Magnetic moments of BaSr2MnF10 (Cmcm)

The starting structure is that of Ba3ZrF10 (Cmcm), with Zr replaced by Mn, and the Ba on one of its sites replaced by Sr.

Method
VASP relaxed the atoms and the lattice in PBE+U, with PBE PAW potentials (F, Mn_pv, Sr_sv, Ba_sv_GW), a 520 eV cutoff, Gaussian smearing of 0.05 eV, U = 3.9 eV on Mn d and 3×3×4 k-points along the computed cell's own vectors. r2SCAN was run once at that geometry, with no U, from the same starting spins. The spins are collinear and spin–orbit coupling is left out, so no moment has an orbital part. An atom's moment is the part within a sphere round it, so the atoms' moments needn't add up to the cell's. In a test, such moments on V to Ni lay typically 0.2 to 0.4 μB from measured ordered moments. In a test, a search of spin orders like the one below ended with antiparallel spins for three in four known antiferromagnets, and with parallel ones for seven in eight ferromagnets.

Computing times, on virtual CPUs of a shared Intel Xeon server
Method | k-points | Work | Runs | Total CPU time
PBE+U (VASP) | 3×3×4 | 1 cell of 28 atoms, relaxed | 6 | 6.2 h
r2SCAN (VASP) | 3×3×4 | 1 cell of 28 atoms, fixed geometry | 1 | 2.1 h
A total includes any relaxation, mostly from another method's geometry, and further runs for band edges, spin states, other properties or references, whose cells and meshes can differ.

A machine-learned potential finds that the relaxed structure, once disturbed, distorts and gains about 124 meV per atom or more. The PBE+U formation energy is against the pure elements, each relaxed by the same method but with no U on Mn. It includes the fitted corrections of Wang et al. (2021) that the Materials Project uses: −0.462 eV for each F and −1.668 eV for each Mn. In a test on known compounds, such values lay typically 0.05 eV per atom from measured enthalpies, and over 0.18 in one case of ten. It doesn't show whether the crystal is stable against other compounds.

Structure
The crystal is orthorhombic (Cmcm). Its 28-atom cell in POSCAR format:
BaSr2MnF10
1.0
5.3455 -6.4129 0
5.3455 6.4129 0
0 0 5.9925
F Mn Sr Ba
20 2 4 2
Direct
0.1548 0.1548 0.5
0.8452 0.8452 0.5
0.8452 0.8452 0
0.1548 0.1548 0
0.1064 0.6427 0.5425
0.8936 0.3573 0.4575
0.8936 0.3573 0.0425
0.3573 0.8936 0.9575
0.1064 0.6427 0.9575
0.6427 0.1064 0.0425
0.6427 0.1064 0.4575
0.3573 0.8936 0.5425
0.2792 0.4398 0.75
0.7208 0.5602 0.25
0.5602 0.7208 0.75
0.4398 0.2792 0.25
0.6156 0.3844 0.5524
0.3844 0.6156 0.4476
0.3844 0.6156 0.0524
0.6156 0.3844 0.9476
0.3352 0.6648 0.75
0.6648 0.3352 0.25
0.84 0.5944 0.75
0.16 0.4056 0.25
0.4056 0.16 0.75
0.5944 0.84 0.25
0.885 0.115 0.75
0.115 0.885 0.25

Spin moments in μB, in the same order of atoms:
PBE+U: −0.01 −0.01 −0.01 −0.01 −0.01 −0.01 −0.01 −0.01 −0.01 −0.01 −0.01 −0.01 −0.07 −0.07 −0.07 −0.07 −0.06 −0.06 −0.06 −0.06 3.26 3.26 0.00 0.00 0.00 0.00 0.00 0.00
r2SCAN: −0.01 −0.01 −0.01 −0.01 0.02 0.02 0.02 0.02 0.02 0.02 0.02 0.02 −0.03 −0.03 −0.03 −0.03 −0.01 −0.01 −0.01 −0.01 2.98 2.98 0.00 0.00 0.00 0.00 0.00 0.00

Results
Property | Method and value
Net spin moment of the 28-atom cell | PBE+U gives 6.00 μB, r2SCAN gives 6.00 μB
Formation energy | PBE+U gives −3.478 eV/atom
Volume | PBE+U gives 14.67 Å³ per atom

In PBE+U the state given has parallel spins, and a gap at the computed k-points. Its spins started with sizes of 5 μB on Mn. The crystal was first relaxed from a start with parallel spins, and one other pattern of signs was then tried at that geometry. The first state is the one given. The other had antiparallel spins that cancel, and lay within 1 meV per atom of Mn of it, above or below. So small a difference leaves the true order open. The relaxation kept the symmetry of the atoms and their starting spins. Any distortions of under 0.02 Å were then averaged out.